Computed properties of Cu6SnGe (P-6m2)

The starting structure is a calculated one from the Alexandria database (agm003771396).

Structure relaxed by r2SCAN in our DFT code. Relaxed separately: the hybrid HSE06 (our DFT code) and PBEsol (our DFT code).

Computing times, on virtual CPUs of a shared AMD EPYC server
Method | k-points | One run
r2SCAN (our DFT code) | 8×8×9 | 78 s on 1 CPU
PBEsol (our DFT code) | 8×8×9 | 49 s on 1 CPU
r2SCAN-L (VASP) | 8×8×9 | not given
r2SCAN+SOC (our DFT code) | 8×8×9 | 1.9 min on 2 CPUs
HSE06 (our DFT code) | 7×7×7 | 90 s on 8 CPUs
One run is the wall time to compute the 8-atom cell from scratch, at fixed geometry with those k-points, plus any analysis of its bands, orbitals and charges, which differs between methods.

The resistivity is only the part that phonons cause in a perfect, ordered crystal, by the Boltzmann equation with harmonic phonons and no thermal expansion. In tests, half of 74 compounds measured 1.1 to 2 times r2SCAN's value, or 1.2 to 2.1 times PBEsol's, in part from their defects. A quarter measured more, carbides often several times as much, and a few about a third less than was computed. The mean over directions is the inverse of the mean conductivity, and is near a polycrystal's value. HSE06 tends to make a metal's bands too wide and its moments too large, so a GGA is often nearer to measurement.

The crystal is hexagonal (P-6m2). Its primitive cell in fractional coordinates:
a, b, c = 5.389, 5.389, 4.213 Å; α, β, γ = 90°, 90°, 120°
Cu 0.5023 0.4977 0
Cu 0.9954 0.4977 0
Cu 0.5023 0.0046 0
Cu 0.8235 0.1765 0.5
Cu 0.3531 0.1765 0.5
Cu 0.8235 0.6469 0.5
Ge 0.3333 0.6667 0.5
Sn 0 0 0

Formation energy (eV/atom): r2SCAN gives 0.043, HSE06 gives −0.020, PBEsol gives −0.008
Volume per atom (Å³): r2SCAN gives 13.25, HSE06 gives 13.65, PBEsol gives 13.06
Resistivity from phonons at 300 K (mean over directions), in μΩ cm: r2SCAN gives 8.29, PBEsol gives 8.09
Bulk modulus (GPa): PBEsol gives 138

It has no band gap in r2SCAN, and the states at the Fermi level are mainly Cu d, Sn p and Ge p. It has none in HSE06 either.

At 0 K, r2SCAN finds no imaginary vibration in a supercell of 96 atoms. In r2SCAN it is unstable against its elements.